GdSc2InO6 (P-3m1)

GdSc2InO6 was modelled from La2O3 (P-3m1) by replacing La by Gd, then making a 4 + 4 superlattice of Gd and Sc (0001) planes, then replacing 50% of the Gd by In in an ordered pattern.

Method
Structure relaxed by PBE in a DFT program. Also run on that structure: the hybrid B3LYP.

Computing times, on virtual CPUs of a shared Intel Xeon (Granite Rapids) server
Method | k-points | One run
PBE | 7×7×1 | 70 s on 2 CPUs
r2SCAN | 7×7×1 | 4.7 min on 1 CPU
B3LYP | 4×4×1 | 4.9 min on 2 CPUs
One run is the wall time to compute the 20-atom cell from scratch, at fixed geometry with those k-points, plus any analysis of its bands, orbitals and charges, which differs between methods.

A machine-learned potential finds that this structure, once disturbed, distorts and gains at least 40 meV per atom. PBE: Without U the 4f levels lie too near the Fermi level. B3LYP: An open 4f shell can settle in one of several states, which need not be the lowest. Bulk GdSc2InO6 was computed with parallel spins. At its relaxed geometry under PBE, one antiparallel start ends within 15 meV per magnetic atom, so the true order is left open.

Properties
Band gap (eV): PBE gives 2.08, B3LYP gives 3.77
Formation energy (eV/atom): PBE gives −2.859
Spin moment per atom (μB): PBE gives 0.70, B3LYP gives 0.70
Volume per atom (Å³): PBE gives 12.43

In PBE the valence edge is mainly O p.

Stability
At 0 K, the machine-learned potential MACE-MPA-0 finds it unstable against strain.

Structure
data_GdSc2InO6
_symmetry_space_group_name_H-M 'P-3m1'
_symmetry_Int_Tables_number 164
_cell_length_a 3.502
_cell_length_b 3.502
_cell_length_c 23.404
_cell_angle_alpha 90
_cell_angle_beta 90
_cell_angle_gamma 120
loop_
_atom_site_label
_atom_site_fract_x
_atom_site_fract_y
_atom_site_fract_z
O1 0.6667 0.3333 0.2735
O2 0.6667 0.3333 0.0348
O3 0.3333 0.6667 0.1978
O4 0.3333 0.6667 0.4618
O5 0 0 0.364
O6 0 0 0.1159
Sc1 0.6667 0.3333 0.1749
Sc2 0.3333 0.6667 0.0574
In1 0.3333 0.6667 0.301
Gd1 0.6667 0.3333 0.4292